Ta2Nb2S7Se (P3m1)

Ta2Nb2S7Se was modelled from Ta2Sn2S7Se (P3m1; itself made from SnS2 by substitution) by replacing Sn by Nb.

How was it computed?
We optimised the atoms and lattice with plane-wave r2SCAN+rVV10 in our DFT code, keeping the symmetry. We then ran the hybrid HSE06 (our DFT code) on the result. For comparison we relaxed it with rVV10 (our DFT code).

Computing times, on virtual CPUs of a shared AMD EPYC server
Method | k-points | One run
r2SCAN+rVV10 (our DFT code) | 10×10×1 | 42 s on 1 CPU
rVV10 (our DFT code) | 10×10×1 | 25 s on 1 CPU
r2SCAN (our DFT code) | 10×10×1 | 26 s on 1 CPU
OFR2 (VASP) | 10×10×1 | not given
HSE06 (our DFT code) | 10×10×1 | 82 s on 4 CPUs
HSE12 (our DFT code) | 10×10×1 | 94 s on 4 CPUs
PBEsol+DMFT (w2dynamics) | 12×12×2 | not given
One run is the wall time to compute the 12-atom cell from scratch, at fixed geometry with those k-points, plus any analysis of its bands, orbitals and charges, which differs between methods. DMFT's k-points and times are for primitive cells, which can have fewer atoms, and one run covers its bands and all the iterations of its loop.

The formation energy's elemental references include the S8 molecule. HSE06 tends to make a metal's bands too wide and its moments too large, so a GGA is often nearer to measurement. The density of states is a broadened average over interpolated bands, and can be 20% or more from the value at the Fermi level itself.

Where are the atoms?
Trigonal, P3m1 (No. 156), with a = 3.387 Å, c = 23.960 Å
S 1b (1/3, 2/3, 0.0670), 1c (2/3, 1/3, 0.1870), 1b (1/3, 2/3, 0.3141), 1c (2/3, 1/3, 0.4352), 1b (1/3, 2/3, 0.5612), 1c (2/3, 1/3, 0.6827), 1c (2/3, 1/3, 0.9399)
Se 1b (1/3, 2/3, 0.8155)
Nb 1a (0, 0, 0.0035), 1a (0, 0, 0.2505)
Ta 1a (0, 0, 0.4981), 1a (0, 0, 0.7451)

What does the calculation predict?
Property | r2SCAN+rVV10 | HSE06 | rVV10
Formation energy (eV/atom) | −1.216 | n/a | −1.088
Volume per atom (Å³) | 19.84 | n/a | 20.29
Bulk modulus (GPa) | n/a | n/a | 46
Density of states within 0.4 eV of E_F (states/eV per atom) | 0.50 | 0.43 | 0.53
Shear modulus (GPa) | n/a | n/a | 30

It has no band gap in r2SCAN+rVV10, and the states at the Fermi level are mainly Nb d, Ta d and S p. It has none in HSE06 or HSE12 either. Dynamical mean-field theory (PBEsol+DMFT in w2dynamics; U = 3 eV and J = 0.48 eV on Nb d; a static U of 3 eV on S p and 3 eV on Se p) describes the paramagnet at 600 K. Such results depend on U and J, and some true Mott insulators stay metals. The paramagnet is a Fermi liquid. It has a mass enhancement of 1.1 and no large unscreened d moment.

What is known of its stability?
At 0 K, r2SCAN+rVV10 finds no imaginary vibration at the zone centre.